Relaxed structures from a DFT study of interstitial Fe in In2O3 (Ia-3)

They can include metastable forms and reference structures, such as a clean host or a free molecule. Learned potentials proposed many of the starting structures, and made any amorphous part.

A periodic cell (FeIn64O96, charge +4, atomic moments summing to 3.8 μB), relaxed in r2SCAN:
161
Lattice="-10.1568 -10.1568 0 -10.1568 0 -10.1568 0 -10.1568 -10.1568" pbc="T T T"
O -11.632 -11.594 -19.301
Fe -19.245 -19.095 -19.082
O -14.275 -13.827 -18.956
O -16.59 -16.203 -18.896
In -13.05 -15.267 -17.755
In -12.377 -10.172 -17.759
In -15.229 -12.693 -17.429
In -10.349 -7.456 -17.26
O -8.868 -9.108 -17.174
O -13.88 -11.139 -16.651
O -16.244 -18.878 -16.562
O -14.284 -16.674 -16.561
O -16.544 -14.274 -16.643
O -11.107 -11.55 -16.589
O -18.912 -16.579 -16.233
O -13.798 -13.898 -16.208
O -11.592 -8.799 -16.195
In -12.696 -17.444 -15.235
In -15.204 -15.218 -15.209
In -17.748 -13.046 -15.239
In -12.718 -12.371 -15.21
In -10.21 -10.176 -15.212
In -5.072 -10.157 -15.211
In -7.576 -7.896 -15.227
In -10.155 -5.043 -15.196
O -13.835 -18.966 -14.274
O -16.656 -16.544 -14.267
O -11.58 -13.901 -14.268
O -8.749 -11.481 -14.307
O -13.802 -8.833 -14.27
O -9.181 -8.719 -14.05
O -11.126 -16.675 -13.874
O -16.203 -13.807 -13.881
O -14.275 -11.579 -13.886
O -11.118 -6.517 -13.911
O -13.886 -16.217 -13.803
O -18.959 -14.272 -13.816
O -8.831 -14.275 -13.792
O -11.513 -11.139 -13.811
O -6.43 -9.17 -13.82
In -15.243 -17.759 -13.029
In -10.165 -12.703 -13.041
In -17.429 -15.232 -12.684
In -12.361 -15.234 -12.705
In -13.046 -10.165 -12.686
In -7.946 -10.176 -12.718
In -2.962 -10.166 -12.745
In -12.36 -5.091 -12.689
In -15.216 -12.715 -12.353
In -5.091 -12.699 -12.357
In -10.157 -7.627 -12.379
In -10.181 -17.766 -12.337
O -11.572 -19.319 -11.649
O -8.774 -16.271 -11.553
O -13.889 -14.283 -11.573
O -19.313 -11.637 -11.585
O -16.588 -11.115 -11.569
O -6.414 -11.143 -11.591
O -11.492 -9.193 -11.597
O -8.825 -6.045 -11.587
O -11.121 -13.835 -11.505
O -9.175 -11.604 -11.51
O -14.275 -8.733 -11.493
O -4.136 -8.74 -11.498
O -6.057 -6.502 -11.496
O -11.126 -3.621 -11.488
O -8.737 -8.823 -11.192
O -11.557 -16.603 -11.093
O -16.663 -13.892 -11.121
O -6.521 -13.915 -11.121
O -13.821 -11.513 -11.12
O -3.621 -11.492 -11.119
O -11.587 -6.417 -11.14
In -7.422 -17.349 -10.275
In -10.162 -15.242 -10.199
In -5.056 -15.208 -10.15
In -12.692 -13.055 -10.161
In -17.758 -12.353 -10.195
In -7.623 -12.387 -10.154
In -15.213 -10.166 -10.167
In -10.156 -10.181 -10.171
In -5.092 -10.172 -10.154
In -12.689 -7.961 -10.161
In -2.596 -7.95 -10.178
In -7.627 -7.287 -10.166
In -10.159 -5.076 -10.175
In -5.089 -5.085 -10.158
In -12.753 -2.957 -10.163
O -8.725 -14.049 -9.175
O -11.577 -11.532 -9.184
O -16.702 -8.821 -9.204
O -6.515 -8.829 -9.185
O -13.828 -6.43 -9.188
O -3.665 -6.424 -9.183
O -8.776 -3.594 -9.153
O -8.867 -0.625 -8.929
O -9.132 -17.175 -8.84
O -14.27 -13.8 -8.828
O -16.245 -11.613 -8.815
O -6.051 -11.599 -8.821
O -11.123 -8.754 -8.823
O -0.914 -8.836 -8.838
O -9.19 -6.465 -8.82
O -11.478 -14.338 -8.738
O -8.819 -11.195 -8.736
O -13.923 -9.197 -8.722
O -3.7 -9.181 -8.741
O -6.432 -6.043 -8.737
O -11.52 -4.163 -8.739
In -15.218 -7.612 -7.951
In -5.105 -7.621 -7.956
In -10.173 -12.735 -7.948
In -10.252 -2.633 -7.906
In -7.897 -15.231 -7.568
In -17.242 -10.231 -7.555
In -12.354 -10.175 -7.62
In -7.292 -10.177 -7.611
In -7.965 -5.083 -7.612
In -2.936 -5.062 -7.631
In -10.16 -7.623 -7.282
In -5.068 -2.574 -7.261
O -13.926 -11.121 -6.515
O -8.824 -9.198 -6.463
O -11.503 -6.065 -6.491
O -6.438 -4.103 -6.503
O -9.169 -13.836 -6.421
O -11.141 -11.61 -6.408
O -6.053 -8.747 -6.419
O -4.123 -6.508 -6.422
O -1.415 -5.944 -6.433
O -9.204 -3.669 -6.405
O -6.493 -11.506 -6.049
O -11.583 -8.833 -6.041
O -8.739 -6.433 -6.04
O -3.668 -3.744 -6.044
O -6.497 -1.36 -6.008
In -12.711 -12.36 -5.086
In -10.18 -10.163 -5.07
In -5.075 -10.164 -5.088
In -7.615 -7.965 -5.077
In -10.164 -5.104 -5.066
In -5.095 -5.082 -5.081
In -7.637 -2.905 -5.067
In -2.596 -7.253 -5.037
O -8.746 -11.519 -4.152
O -6.508 -6.43 -4.105
O -1.454 -3.753 -4.107
O -4.126 -1.445 -3.751
O -6.41 -9.194 -3.654
O -6.057 -3.648 -3.747
O -11.502 -11.129 -3.622
O -9.153 -8.774 -3.595
O -3.749 -6.039 -3.648
In -10.176 -12.748 -2.953
In -5.055 -7.633 -2.911
In -7.913 -10.249 -2.622
In -7.262 -5.061 -2.57
O -5.959 -6.452 -1.394
O -3.755 -4.112 -1.444
O -8.897 -8.864 -0.625
In -0.383 -0.379 -0.37

A periodic cell (FeIn64O96, charge +3, atomic moments summing to 4.8 μB), relaxed in r2SCAN:
161
Lattice="-10.1568 -10.1568 0 -10.1568 0 -10.1568 0 -10.1568 -10.1568" pbc="T T T"
O -11.65 -11.576 -19.328
Fe -19.106 -19.19 -19.135
O -14.277 -13.826 -18.968
O -16.567 -16.203 -18.902
In -13.047 -15.251 -17.765
In -12.349 -10.168 -17.77
In -15.241 -12.698 -17.439
In -10.274 -7.476 -17.318
O -8.818 -9.15 -16.923
O -16.572 -14.279 -16.67
O -13.886 -11.128 -16.671
O -16.195 -18.902 -16.561
O -14.285 -16.66 -16.567
O -11.104 -11.554 -16.61
O -18.906 -16.567 -16.204
O -13.811 -13.89 -16.214
O -11.586 -8.787 -16.243
In -17.768 -13.041 -15.259
In -10.159 -10.154 -15.265
In -7.604 -7.934 -15.25
In -12.703 -17.43 -15.238
In -15.229 -15.22 -15.227
In -12.708 -12.354 -15.237
In -5.052 -10.157 -15.205
O -13.828 -18.96 -14.272
O -16.668 -16.563 -14.284
O -11.587 -13.89 -14.278
O -8.74 -11.486 -14.311
O -13.805 -8.834 -14.275
O -9.188 -8.724 -13.992
O -11.136 -16.661 -13.889
O -16.216 -13.803 -13.898
O -14.278 -11.581 -13.898
O -11.13 -6.519 -13.917
O -13.899 -16.207 -13.809
O -18.968 -14.274 -13.831
O -8.838 -14.268 -13.804
O -11.504 -11.112 -13.845
O -6.434 -9.182 -13.828
In -10.175 -12.69 -13.052
In -15.258 -17.758 -13.046
In -17.439 -15.235 -12.704
In -12.363 -15.226 -12.708
In -13.051 -10.17 -12.699
In -7.962 -10.169 -12.72
In -2.961 -10.168 -12.748
In -12.365 -5.093 -12.706
In -10.174 -17.759 -12.356
In -15.235 -12.703 -12.362
In -5.096 -12.703 -12.363
In -10.166 -7.626 -12.381
O -11.586 -19.312 -11.658
O -8.8 -16.228 -11.6
O -13.9 -14.271 -11.585
O -19.329 -11.646 -11.574
O -16.61 -11.101 -11.552
O -6.42 -11.143 -11.604
O -11.518 -9.186 -11.598
O -8.832 -6.046 -11.598
O -11.123 -13.832 -11.504
O -9.193 -11.587 -11.518
O -14.311 -8.738 -11.49
O -4.15 -8.737 -11.508
O -6.066 -6.496 -11.508
O -11.133 -3.633 -11.503
O -8.749 -8.821 -11.169
O -11.562 -16.598 -11.108
O -16.669 -13.883 -11.136
O -6.522 -13.914 -11.128
O -13.843 -11.498 -11.12
O -3.631 -11.499 -11.132
O -11.602 -6.418 -11.147
In -7.503 -17.283 -10.27
In -10.163 -15.249 -10.158
In -12.699 -13.044 -10.172
In -17.768 -12.356 -10.171
In -7.631 -12.37 -10.169
In -15.262 -10.159 -10.159
In -10.177 -10.166 -10.174
In -5.084 -10.173 -10.167
In -12.723 -7.956 -10.176
In -2.59 -7.938 -10.2
In -7.627 -7.286 -10.175
In -10.167 -5.084 -10.177
In -5.097 -5.077 -10.169
In -12.748 -2.957 -10.171
O -8.73 -13.964 -9.191
O -11.601 -11.504 -9.191
O -6.49 -8.824 -9.199
O -13.83 -6.43 -9.187
O -3.665 -6.415 -9.196
O -8.76 -3.663 -9.175
O -16.953 -8.828 -9.135
O -0.753 -8.854 -8.869
O -9.162 -16.842 -8.827
O -14.276 -13.801 -8.836
O -16.232 -11.591 -8.788
O -6.05 -11.591 -8.833
O -8.829 -11.152 -8.75
O -3.65 -9.167 -8.764
O -11.178 -8.741 -8.826
O -9.199 -6.494 -8.829
O -8.857 -0.804 -8.842
O -11.496 -14.294 -8.739
O -14.003 -9.182 -8.726
O -6.434 -6.048 -8.749
O -11.509 -4.143 -8.741
In -10.174 -12.707 -7.963
In -5.094 -7.618 -7.97
In -10.195 -2.587 -7.95
In -15.253 -7.595 -7.936
In -7.949 -15.241 -7.609
In -12.382 -10.158 -7.629
In -7.29 -10.168 -7.628
In -7.971 -5.095 -7.621
In -2.919 -5.063 -7.637
In -17.278 -10.286 -7.461
In -10.177 -7.624 -7.289
In -5.056 -2.583 -7.263
O -13.914 -11.125 -6.52
O -8.831 -9.194 -6.491
O -11.508 -6.06 -6.503
O -1.396 -5.975 -6.466
O -6.434 -4.118 -6.514
O -9.193 -13.823 -6.434
O -11.145 -11.594 -6.42
O -6.052 -8.745 -6.435
O -4.118 -6.512 -6.434
O -9.195 -3.662 -6.422
O -6.504 -11.504 -6.068
O -8.749 -6.431 -6.05
O -11.599 -8.827 -6.048
O -3.661 -3.749 -6.046
O -6.45 -1.402 -5.96
In -12.701 -12.361 -5.095
In -10.178 -10.162 -5.082
In -5.083 -10.166 -5.097
In -7.624 -7.968 -5.094
In -2.579 -7.266 -5.063
In -10.171 -5.09 -5.082
In -5.093 -5.093 -5.092
In -0.006 -5.056 -5.062
In -7.638 -2.922 -5.064
O -8.741 -11.504 -4.143
O -6.516 -6.433 -4.118
O -1.454 -3.754 -4.12
O -4.117 -1.453 -3.754
O -6.422 -9.195 -3.664
O -9.176 -8.756 -3.657
O -3.751 -6.049 -3.662
O -6.048 -3.664 -3.749
O -11.502 -11.13 -3.63
In -10.169 -12.747 -2.958
In -5.071 -7.635 -2.919
In -7.951 -10.19 -2.583
In -7.268 -5.059 -2.58
O -3.757 -4.118 -1.454
O -5.984 -6.467 -1.39
O -8.853 -8.864 -0.779
In -0.374 -0.35 -0.37
In -5.059 -5.058 -0.005

A periodic cell (FeIn32O48, charge +4, atomic moments summing to 3.8 μB), relaxed in r2SCAN:
81
Lattice="0 0 -10.1568 0 10.1568 0 10.1568 0 0" pbc="T T T"
In 0.016 0.033 -10.152
In 7.594 2.241 -10.153
In 5.023 0.018 -10.136
In 2.545 2.926 -10.125
In 5.052 5.119 -10.126
In 10.151 5.117 -10.13
In 7.606 7.239 -10.139
In 2.534 7.976 -10.145
O 8.734 8.835 -9.253
O 3.641 1.37 -9.19
O 6.494 3.763 -9.195
O 1.428 6.44 -9.194
O 6.414 0.986 -8.769
O 9.162 1.423 -8.757
O 0.964 3.674 -8.82
O 6.04 6.521 -8.804
O 4.108 8.731 -8.816
O 3.731 4.127 -8.709
O 8.809 6.057 -8.732
O 1.329 9.234 -8.701
In 5.082 2.57 -8
In 10.155 7.598 -8.039
In 2.965 0.002 -7.665
In 7.254 5.123 -7.65
In 7.907 10.107 -7.697
In 2.198 5.12 -7.632
In 0.039 2.588 -7.29
In 5.067 7.614 -7.282
O 1.464 1.044 -6.539
O 8.819 4.124 -6.531
O 3.742 6.05 -6.507
O 9.145 8.709 -6.492
O 6.418 9.222 -6.466
O 4.23 1.41 -6.409
O 5.992 3.715 -6.448
O 0.954 6.558 -6.415
O 1.422 3.762 -6.035
O 6.504 6.432 -6.03
O 3.614 8.818 -6.042
O 8.886 1.335 -5.859
In 0.418 9.778 -5.481
In 2.677 2.294 -5.199
In 7.531 3.118 -5.185
In 0.002 5.115 -5.09
In 5.059 5.124 -5.069
In 2.579 7.203 -5.081
In 7.594 7.965 -5.087
In 5.031 10.088 -5.066
O 3.656 3.767 -4.083
O 8.74 6.476 -4.08
O 1.506 8.768 -4.065
Fe 8.911 1.093 -3.994
O 7.077 1.297 -4.029
O 0.564 1.245 -3.793
O 3.712 1.031 -3.685
O 9.175 3.57 -3.742
O 1.336 6.027 -3.658
O 4.124 6.519 -3.725
O 6.068 8.788 -3.688
O 8.859 9.36 -3.728
O 6.39 4.074 -3.642
In 5.021 2.613 -2.791
In 0.054 7.577 -2.834
In 2.887 5.124 -2.51
In 7.931 5.094 -2.513
In 2.203 10.144 -2.514
In 7.173 10.004 -2.298
In 5.039 7.598 -2.16
In 0.059 2.695 -2.068
O 8.815 1 -1.538
O 6.017 1.419 -1.373
O 1.36 4.185 -1.381
O 6.4 6.044 -1.429
O 3.732 9.213 -1.432
O 4.085 3.696 -1.3
O 9.174 6.511 -1.34
O 0.953 8.769 -1.338
O 1.431 1.39 -1.044
O 3.635 6.444 -0.952
O 8.723 3.764 -0.948
O 6.412 8.756 -0.853

A periodic cell (FeIn64O96, charge +4, atomic moments summing to 3.8 μB), relaxed in r2SCAN:
161
Lattice="-10.1568 -10.1568 0 -10.1568 0 -10.1568 0 -10.1568 -10.1568" pbc="T T T"
O -11.58 -11.504 -19.379
O -14.256 -13.794 -18.978
O -16.576 -16.201 -18.871
In -13.034 -15.23 -17.781
In -12.39 -10.207 -17.843
In -15.252 -12.706 -17.453
In -10.122 -7.586 -17.439
O -16.573 -14.262 -16.657
O -11.16 -11.625 -16.651
O -8.701 -9.133 -16.722
O -16.127 -18.906 -16.605
O -14.253 -16.64 -16.585
O -13.876 -11.083 -16.618
O -18.899 -16.583 -16.184
O -13.808 -13.864 -16.221
O -11.412 -8.834 -16.002
In -9.727 -10.552 -15.654
In -7.49 -7.89 -15.354
In -12.698 -17.442 -15.251
In -20.295 -15.224 -15.232
In -15.208 -15.214 -15.244
In -17.781 -13.04 -15.241
In -12.716 -12.35 -15.243
In -15.273 -10.214 -15.249
O -13.856 -18.978 -14.274
O -16.633 -16.553 -14.276
O -11.561 -13.809 -14.251
O -8.661 -11.582 -14.241
O -13.224 -8.87 -14.193
Fe -11.394 -9.084 -14.145
O -9.597 -8.95 -13.962
O -11.12 -16.65 -13.906
O -16.195 -13.792 -13.912
O -14.244 -11.555 -13.855
O -11.465 -10.97 -13.893
O -6.579 -9.146 -13.869
O -11.125 -6.646 -13.908
O -13.878 -16.2 -13.828
O -18.975 -14.271 -13.808
O -8.816 -14.3 -13.823
In -15.227 -17.764 -13.046
In -10.116 -12.757 -13.016
In -12.35 -15.253 -12.694
In -17.407 -15.216 -12.71
In -7.963 -10.193 -12.685
In -2.874 -10.162 -12.703
In -12.371 -5.075 -12.679
In -13.162 -10.314 -12.486
In -10.142 -17.774 -12.364
In -5.076 -12.698 -12.36
In -15.269 -12.74 -12.333
In -10.093 -7.489 -12.232
O -11.497 -9.175 -11.768
O -11.491 -19.344 -11.56
O -8.822 -16.209 -11.573
O -13.891 -14.278 -11.588
O -16.567 -11.119 -11.595
O -6.424 -11.127 -11.598
O -8.785 -5.988 -11.56
O -11.13 -13.82 -11.496
O -19.333 -11.582 -11.485
O -9.209 -11.566 -11.525
O -14.278 -8.745 -11.513
O -4.117 -8.738 -11.515
O -6.05 -6.507 -11.515
O -11.128 -3.66 -11.509
O -8.733 -8.788 -11.214
O -11.572 -16.587 -11.122
O -16.668 -13.905 -11.122
O -6.51 -13.881 -11.131
O -3.659 -11.5 -11.145
O -11.588 -6.407 -11.123
O -13.887 -11.573 -11.017
In -10.155 -15.241 -10.156
In -17.782 -12.36 -10.168
In -7.612 -12.353 -10.153
In -20.298 -10.154 -10.153
In -10.16 -10.156 -10.183
In -5.082 -10.162 -10.18
In -2.544 -7.961 -10.171
In -12.713 -7.937 -10.162
In -7.593 -7.265 -10.155
In -5.077 -5.092 -10.168
In -12.708 -2.882 -10.186
In -7.629 -17.422 -10.141
In -5.096 -15.204 -10.134
In -12.686 -13.088 -10.132
In -15.275 -10.154 -10.128
In -10.157 -5.056 -10.145
O -8.736 -13.883 -9.195
O -11.583 -11.492 -9.229
O -16.646 -8.796 -9.194
O -6.52 -8.826 -9.203
O -13.809 -6.4 -9.208
O -3.651 -6.431 -9.189
O -8.714 -3.751 -9.196
O -11.128 -8.728 -8.896
O -9.18 -16.646 -8.806
O -14.277 -13.825 -8.82
O -16.207 -11.614 -8.832
O -6.045 -11.574 -8.824
O -8.82 -11.109 -8.768
O -13.885 -9.185 -8.762
O -9.193 -6.519 -8.846
O -11.51 -4.115 -8.756
O -11.485 -14.271 -8.721
O -3.746 -9.192 -8.75
O -0.991 -8.757 -8.707
O -6.415 -6.053 -8.741
O -8.827 -0.963 -8.686
In -10.151 -12.685 -7.971
In -15.203 -7.592 -7.978
In -5.096 -7.632 -7.995
In -10.158 -2.593 -8.038
In -17.344 -10.169 -7.678
In -2.898 -5.059 -7.659
In -7.95 -15.202 -7.631
In -12.358 -10.172 -7.638
In -7.283 -10.157 -7.635
In -7.961 -5.091 -7.634
In -10.159 -7.623 -7.301
In -5.07 -2.553 -7.28
O -13.901 -11.153 -6.526
O -8.805 -9.178 -6.514
O -1.339 -6.053 -6.531
O -11.49 -6.044 -6.517
O -6.409 -4.126 -6.53
O -9.191 -13.817 -6.424
O -11.125 -11.585 -6.431
O -6.009 -8.743 -6.408
O -4.165 -6.485 -6.449
O -9.195 -3.614 -6.418
O -6.507 -11.508 -6.066
O -11.578 -8.822 -6.079
O -8.721 -6.408 -6.076
O -3.646 -3.771 -6.035
O -6.539 -1.343 -6.049
In -2.615 -7.055 -5.176
In -12.688 -12.37 -5.089
In -10.141 -10.158 -5.089
In -7.597 -7.943 -5.107
In -10.159 -5.083 -5.102
In -5.113 -5.071 -5.078
In -7.566 -2.97 -5.09
In -5.079 -0.029 -5.086
O -8.711 -11.488 -4.103
O -6.51 -6.422 -4.091
O -1.436 -3.805 -4.109
O -4.114 -1.431 -3.752
O -11.492 -11.145 -3.666
O -9.113 -8.729 -3.74
O -6.041 -3.678 -3.728
O -6.261 -9.17 -3.646
O -3.762 -6.099 -3.641
In -10.148 -12.692 -2.874
In -5.12 -7.561 -2.802
In -7.935 -10.149 -2.54
In -7.292 -5.076 -2.514
O -3.754 -4.124 -1.437
O -6.063 -6.48 -1.297
O -8.723 -8.818 -0.96

A periodic cell (FeIn64O96, charge +3, atomic moments summing to 4.8 μB), relaxed in r2SCAN:
161
Lattice="-10.1568 -10.1568 0 -10.1568 0 -10.1568 0 -10.1568 -10.1568" pbc="T T T"
In -15.236 -15.212 -20.287
In -10.168 -10.167 -20.297
O -11.596 -11.496 -19.327
O -14.251 -13.804 -18.983
O -16.584 -16.211 -18.911
In -13.037 -15.24 -17.778
In -12.372 -10.165 -17.76
In -15.238 -12.716 -17.46
In -10.135 -7.628 -17.449
O -16.575 -14.26 -16.67
O -8.811 -9.183 -16.664
O -16.207 -18.892 -16.587
O -14.263 -16.658 -16.587
O -11.13 -11.576 -16.578
O -13.933 -11.128 -16.626
O -18.901 -16.568 -16.214
O -13.812 -13.888 -16.212
O -11.57 -8.825 -16.181
In -12.674 -12.369 -15.257
In -12.699 -17.445 -15.24
In -15.231 -15.236 -15.241
In -10.185 -15.225 -15.244
In -17.793 -13.061 -15.237
In -10.128 -10.168 -15.244
In -7.614 -7.949 -15.239
In -15.335 -10.408 -15.145
O -13.993 -8.71 -14.483
O -13.808 -18.987 -14.268
O -16.661 -16.563 -14.268
O -11.578 -13.887 -14.263
O -8.735 -11.505 -14.263
O -11.119 -16.666 -13.901
O -16.195 -13.78 -13.912
O -9.193 -8.727 -13.9
O -11.052 -6.452 -13.851
O -13.893 -16.211 -13.818
O -18.972 -14.256 -13.804
O -8.812 -14.278 -13.824
O -14.22 -11.581 -13.831
O -11.501 -11.115 -13.825
O -6.419 -9.182 -13.817
In -15.234 -17.775 -13.042
In -10.156 -12.696 -13.039
In -17.428 -15.234 -12.706
In -12.357 -15.244 -12.706
In -2.885 -10.159 -12.705
In -7.956 -10.149 -12.705
In -12.326 -5.059 -12.669
In -12.979 -10.254 -12.61
In -10.194 -17.777 -12.331
In -15.248 -12.718 -12.326
In -5.065 -12.676 -12.326
In -10.119 -7.617 -12.331
O -11.501 -19.363 -11.574
O -8.823 -16.216 -11.588
O -13.889 -14.263 -11.589
O -16.564 -11.106 -11.601
O -6.424 -11.131 -11.589
O -11.49 -9.178 -11.587
O -8.813 -6.031 -11.575
O -11.124 -13.816 -11.51
O -19.351 -11.588 -11.485
O -9.189 -11.578 -11.509
O -14.204 -8.793 -11.529
O -4.113 -8.734 -11.491
O -6.043 -6.503 -11.492
O -11.12 -3.649 -11.486
O -11.585 -16.574 -11.124
O -16.675 -13.89 -11.133
O -6.49 -13.873 -11.09
O -13.823 -11.521 -11.09
O -3.639 -11.505 -11.133
O -8.728 -8.82 -11.123
O -11.57 -6.422 -11.125
In -15.237 -15.209 -10.184
In -10.157 -15.231 -10.167
In -12.68 -13.051 -10.161
In -17.788 -12.355 -10.156
In -7.633 -12.342 -10.161
In -10.156 -10.162 -10.167
In -5.076 -10.184 -10.184
In -2.517 -7.979 -10.175
In -7.64 -7.257 -10.176
In -12.682 -2.882 -10.155
In -7.651 -17.444 -10.132
In -15.234 -10.182 -10.131
In -12.662 -7.95 -10.131
In -10.146 -5.071 -10.141
O -8.73 -13.895 -9.201
O -11.583 -11.498 -9.202
O -16.647 -8.815 -9.21
O -6.536 -8.837 -9.216
O -13.822 -6.421 -9.21
O -3.62 -6.399 -9.215
O -8.717 -3.74 -9.17
O -9.2 -16.653 -8.821
O -14.261 -13.817 -8.82
O -16.219 -11.59 -8.827
O -6.051 -11.577 -8.82
O -13.887 -9.183 -8.753
O -11.113 -8.741 -8.822
O -0.985 -8.74 -8.796
O -9.171 -6.498 -8.796
O -11.477 -14.263 -8.745
O -8.835 -11.131 -8.745
O -3.742 -9.203 -8.749
O -6.414 -6.033 -8.75
O -11.493 -4.113 -8.728
O -8.819 -0.967 -8.729
In -5.078 -7.618 -8.218
In -10.156 -12.697 -7.976
In -15.235 -7.618 -7.961
In -10.156 -2.54 -7.962
In -7.312 -10.178 -7.668
In -2.844 -5.059 -7.668
In -7.957 -15.231 -7.629
In -17.433 -10.154 -7.622
In -12.356 -10.163 -7.63
In -7.942 -5.072 -7.604
In -10.178 -7.61 -7.292
In -5.075 -2.521 -7.303
O -13.896 -11.134 -6.514
O -8.801 -9.197 -6.505
O -6.022 -8.703 -6.471
O -4.136 -6.534 -6.47
O -11.502 -6.055 -6.508
O -1.355 -6.04 -6.505
O -6.381 -4.109 -6.469
O -9.185 -13.799 -6.434
O -11.129 -11.595 -6.434
O -9.184 -3.661 -6.421
O -6.569 -11.499 -6.09
O -11.569 -8.826 -6.057
O -3.588 -3.739 -6.09
O -6.501 -1.348 -6.056
O -8.743 -6.412 -6.025
Fe -5.078 -7.619 -5.324
In -10.131 -15.194 -5.092
In -12.677 -12.333 -5.081
In -10.182 -10.2 -5.092
In -7.64 -2.868 -5.1
In -5.082 -0.001 -5.084
In -7.845 -7.988 -5.013
In -2.312 -7.248 -5.013
In -4.979 -4.829 -4.988
O -6.321 -6.526 -4.325
O -8.72 -11.492 -4.111
O -1.435 -3.744 -4.111
O -4.118 -1.457 -3.755
O -6.44 -9.146 -3.697
O -9.261 -8.785 -3.695
O -3.716 -6.091 -3.697
O -6.093 -3.656 -3.674
O -11.497 -11.137 -3.649
In -10.157 -12.697 -2.872
In -5.078 -7.618 -2.68
In -7.987 -10.177 -2.512
In -7.333 -4.984 -2.454
O -6.11 -6.445 -1.372
O -3.749 -4.132 -1.444
O -8.744 -8.815 -0.968

A periodic cell (FeIn32O48, charge +3, atomic moments summing to 4.8 μB), relaxed in r2SCAN:
81
Lattice="0 0 -10.1568 0 10.1568 0 10.1568 0 0" pbc="T T T"
In 10.142 0.055 -10.154
In 0.05 5.096 -10.137
O 3.633 1.38 -9.2
O 6.488 3.789 -9.23
O 1.463 6.435 -9.177
O 8.566 8.791 -9.043
O 4.05 8.774 -8.862
O 6.377 1.05 -8.759
O 9.177 1.463 -8.814
O 0.981 3.682 -8.802
O 6.203 6.692 -8.784
O 1.312 9.249 -8.754
O 3.769 4.173 -8.749
O 8.8 6.198 -8.514
In 5.025 2.571 -7.973
In 0.256 7.665 -7.902
In 2.873 0.059 -7.639
In 7.899 0.223 -7.6
In 7.336 4.842 -7.641
In 2.229 5.049 -7.591
Fe 7.67 7.584 -7.591
In 0.061 2.526 -7.265
In 4.878 7.62 -7.337
O 6.46 9.057 -6.664
O 1.321 0.931 -6.486
O 8.867 4.043 -6.473
O 3.803 6.028 -6.491
O 4.108 1.427 -6.431
O 6.063 3.63 -6.418
O 1.056 6.49 -6.375
O 9.058 8.54 -6.446
O 6.718 6.457 -6.188
O 3.632 8.83 -6.063
O 8.752 1.298 -6.012
O 1.455 3.727 -6.037
In 5.046 0.011 -5.1
In 2.54 2.19 -5.056
In 5.105 5.05 -5.083
In 7.65 2.869 -5.031
In 0.04 5.06 -5.045
In 2.573 7.279 -5.022
In 0.003 10.151 -5.035
In 7.594 7.923 -4.841
O 6.492 1.328 -4.155
O 3.667 3.745 -4.124
O 1.417 8.817 -4.103
O 8.764 6.392 -4.033
O 4.168 6.499 -3.764
O 6.008 8.766 -3.773
O 3.736 0.972 -3.662
O 0.961 1.432 -3.73
O 9.205 3.647 -3.712
O 6.438 4.118 -3.668
O 1.372 6.052 -3.63
O 8.821 9.192 -3.621
In 5.062 2.551 -2.902
In 0.05 7.607 -2.858
In 7.269 0.072 -2.558
In 2.182 0.038 -2.537
In 7.977 5.038 -2.515
In 2.909 5.07 -2.544
In 0.029 2.559 -2.176
In 5.039 7.655 -2.214
O 6.425 6.077 -1.455
O 3.718 9.213 -1.45
O 8.811 0.992 -1.412
O 6.043 1.465 -1.365
O 1.354 4.138 -1.418
O 4.128 3.677 -1.348
O 9.23 6.504 -1.284
O 0.926 8.764 -1.314
O 1.423 1.364 -0.957
O 3.673 6.446 -0.977
O 6.481 8.881 -1.036
O 8.754 3.78 -0.917
In 7.638 7.355 -0.22
In 2.528 7.987 -0.058
In 5.046 0.052 -0.038
In 7.601 2.228 -0.044
In 2.547 2.918 -0.023
In 5.088 5.115 -0.039

A periodic cell (FeIn32O48, charge +4, net moment 4 μB), relaxed in HSE06:
81
Lattice="0 0 -10.1568 0 10.1568 0 10.1568 0 0" pbc="T T T"
In 5.107 5.13 -10.152
O 3.638 1.369 -9.188
O 6.477 3.739 -9.18
O 8.727 8.689 -9.155
O 1.393 6.449 -9.147
Fe 1.099 1.23 -8.929
O 1.327 9.563 -8.947
O 9.269 1.31 -8.829
O 1.042 3.128 -8.823
O 6.06 6.508 -8.802
O 4.082 8.715 -8.814
O 6.458 0.984 -8.734
O 3.716 4.163 -8.739
O 8.829 5.933 -8.749
In 5.094 2.565 -7.944
In 10.049 7.48 -7.891
In 2.267 5.113 -7.555
In 7.228 5.077 -7.608
In 7.966 10.139 -7.603
In 3.108 10.1 -7.548
In 5.12 7.608 -7.255
In 9.992 2.7 -7.086
O 1.323 1.064 -7.048
O 3.765 6.075 -6.475
O 6.431 9.201 -6.497
O 4.091 1.447 -6.389
O 6.039 3.66 -6.405
O 8.758 4.197 -6.416
O 0.989 6.472 -6.41
O 9.206 8.75 -6.425
O 8.764 1.359 -6.008
O 1.417 3.738 -6.046
O 6.513 6.43 -6.048
O 3.702 8.813 -6.01
In 5.112 0.012 -5.055
In 5.109 5.114 -5.051
In 2.568 7.273 -5.07
In 7.597 7.955 -5.063
In 2.605 2.279 -5.045
In 7.582 2.913 -5.027
In 0.01 5.103 -5.018
In 10.085 10.142 -5.023
O 1.407 8.834 -4.193
O 6.498 1.356 -4.11
O 3.678 3.78 -4.091
O 8.726 6.42 -4.107
O 3.748 1.005 -3.657
O 1.02 1.406 -3.727
O 9.208 3.656 -3.718
O 4.118 6.533 -3.729
O 6.045 8.741 -3.735
O 6.433 4.125 -3.645
O 1.362 6.06 -3.65
O 8.803 9.176 -3.626
In 10.147 7.574 -2.953
In 5.114 2.564 -2.89
In 7.207 0.005 -2.572
In 2.918 5.132 -2.552
In 2.262 10.071 -2.649
In 7.958 5.085 -2.539
In 10.148 2.563 -2.186
In 5.096 7.625 -2.196
O 8.772 0.996 -1.497
O 4.195 3.734 -1.385
O 1.388 4.08 -1.382
O 6.425 6.057 -1.432
O 1.012 8.693 -1.445
O 3.736 9.207 -1.42
O 6.04 1.435 -1.337
O 9.194 6.525 -1.346
O 3.658 6.437 -0.96
O 6.526 8.828 -0.957
O 8.767 3.731 -0.949
O 1.283 1.324 -0.624
In 9.803 9.795 -0.358
In 2.745 2.999 -0.105
In 0.004 5.114 -0.07
In 5.104 0.006 -0.011
In 7.584 2.225 -0.018
In 7.575 7.209 -0.012
In 2.564 7.967 -0.037
